Relaxed structures: BaPbSn2O6

Shear strain was applied to BaPbSn2O6 between [100] and [001]. The strain is the decrease of the right angle between them, in hundredths of a radian. Only the atoms relaxed in the strained cells.

BaPbSn2O6 (P4/mmm), +1.2% shear strain between [100] and [001], relaxed in PBEsol (VASP):
{"group": "P2/m", "cell": {"a": 4.107, "b": 4.107, "c": 8.204, "beta": 90.69}, "sites": [["Ba", "1c", 0, 0, 0.5], ["O", "1e", 0.5, 0.5, 0], ["O", "1h", 0.5, 0.5, 0.5], ["O", "2m", 0.4978, 0, 0.2471], ["O", "2n", 0.0008, 0.5, 0.7529], ["Pb", "1a", 0, 0, 0], ["Sn", "2n", 0.4992, 0.5, 0.2474]]}

BaPbSn2O6 (P4/mmm), +2.4% shear strain between [100] and [001], relaxed in PBEsol (VASP):
{"group": "P2/m", "cell": {"a": 4.107, "b": 4.107, "c": 8.204, "beta": 91.38}, "sites": [["Ba", "1c", 0, 0, 0.5], ["O", "1e", 0.5, 0.5, 0], ["O", "1h", 0.5, 0.5, 0.5], ["O", "2m", 0.4954, 0, 0.2472], ["O", "2n", 0.0017, 0.5, 0.7528], ["Pb", "1a", 0, 0, 0], ["Sn", "2n", 0.4983, 0.5, 0.2474]]}

BaPbSn2O6 (P4/mmm), +3.6% shear strain between [100] and [001], relaxed in PBEsol (VASP):
{"group": "P2/m", "cell": {"a": 4.107, "b": 4.107, "c": 8.205, "beta": 92.06}, "sites": [["Ba", "1c", 0, 0, 0.5], ["O", "1e", 0.5, 0.5, 0], ["O", "1h", 0.5, 0.5, 0.5], ["O", "2m", 0.4932, 0, 0.2472], ["O", "2n", 0.0025, 0.5, 0.7527], ["Pb", "1a", 0, 0, 0], ["Sn", "2n", 0.4974, 0.5, 0.2474]]}
